Relaxed structures: Ta2Ir5Mn

In Ta2Ir5Mn, every Ta atom was replaced by Ti, V, Nb or Hf. Each began in the structure of Ta2Ir5Mn, and the atoms and the lattice relaxed within its symmetry.

Ta2Ir5Mn (Amm2), spin-polarized, relaxed in r2SCAN (VASP):
{"group": "Amm2", "cell": {"a": 4.461, "b": 5.596, "c": 9.537}, "sites": [["Ir", "2b", 0.5, 0, 0.1717], ["Ir", "4d", 0, 0.2456, 0.2475], ["Ir", "4e", 0.5, 0.2449, 0.4211], ["Mn", "2a", 0, 0, 0.49], ["Ta", "2a", 0, 0, 0.9991], ["Ta", "2b", 0.5, 0, 0.6732]]}

Ti2Ir5Mn (Amm2), spin-polarized, relaxed in PBEsol (VASP):
{"group": "Amm2", "cell": {"a": 4.369, "b": 5.485, "c": 9.326}, "sites": [["Ir", "2b", 0.5, 0, 0.17], ["Ir", "4d", 0, 0.2496, 0.2472], ["Ir", "4e", 0.5, 0.2452, 0.4219], ["Mn", "2a", 0, 0, 0.4914], ["Ti", "2a", 0, 0, 0.9987], ["Ti", "2b", 0.5, 0, 0.6728]]}

V2Ir5Mn (Amm2), spin-polarized, relaxed in PBEsol (VASP):
{"group": "Amm2", "cell": {"a": 4.284, "b": 5.381, "c": 9.248}, "sites": [["Ir", "2b", 0.5, 0, 0.1674], ["Ir", "4d", 0, 0.2485, 0.7472], ["Ir", "4e", 0.5, 0.247, 0.4214], ["Mn", "2a", 0, 0, 0.4994], ["V", "2a", 0, 0, 0.0009], ["V", "2b", 0.5, 0, 0.666]]}

Nb2Ir5Mn (Amm2), spin-polarized, relaxed in PBEsol (VASP):
{"group": "Amm2", "cell": {"a": 4.421, "b": 5.496, "c": 9.481}, "sites": [["Ir", "2b", 0.5, 0, 0.1709], ["Ir", "4d", 0, 0.2463, 0.2496], ["Ir", "4e", 0.5, 0.2433, 0.4199], ["Mn", "2a", 0, 0, 0.4929], ["Nb", "2a", 0, 0, 0.0002], ["Nb", "2b", 0.5, 0, 0.6681]]}

Hf2Ir5Mn (Amm2), spin-polarized, relaxed in PBEsol (VASP):
{"group": "Amm2", "cell": {"a": 4.48, "b": 5.629, "c": 9.573}, "sites": [["Hf", "2a", 0, 0, 0.9986], ["Hf", "2b", 0.5, 0, 0.6733], ["Ir", "2b", 0.5, 0, 0.1738], ["Ir", "4d", 0, 0.2444, 0.2501], ["Ir", "4e", 0.5, 0.241, 0.4212], ["Mn", "2a", 0, 0, 0.483]]}

V2Ir5Mn (Amm2), held on the lattice of Ta2Ir5Mn, spin-polarized, relaxed in r2SCAN (VASP) (doubtful):
{"group": "Amm2", "cell": {"a": 4.461, "b": 5.596, "c": 9.537}, "sites": [["Ir", "2b", 0.5, 0, 0.1689], ["Ir", "4d", 0, 0.2499, 0.2453], ["Ir", "4e", 0.5, 0.2496, 0.9207], ["Mn", "2a", 0, 0, 0.4929], ["V", "2a", 0, 0, 0.001], ["V", "2b", 0.5, 0, 0.6763]]}

V2Ir5Mn (Amm2), held on the lattice of Ta2Ir5Mn, spin-polarized, relaxed in PBEsol (VASP):
{"group": "Amm2", "cell": {"a": 4.43, "b": 5.503, "c": 9.48}, "sites": [["Ir", "2b", 0.5, 0, 0.1683], ["Ir", "4d", 0, 0.2497, 0.7469], ["Ir", "4e", 0.5, 0.2476, 0.4211], ["Mn", "2a", 0, 0, 0.4963], ["V", "2a", 0, 0, 0.0015], ["V", "2b", 0.5, 0, 0.6692]]}
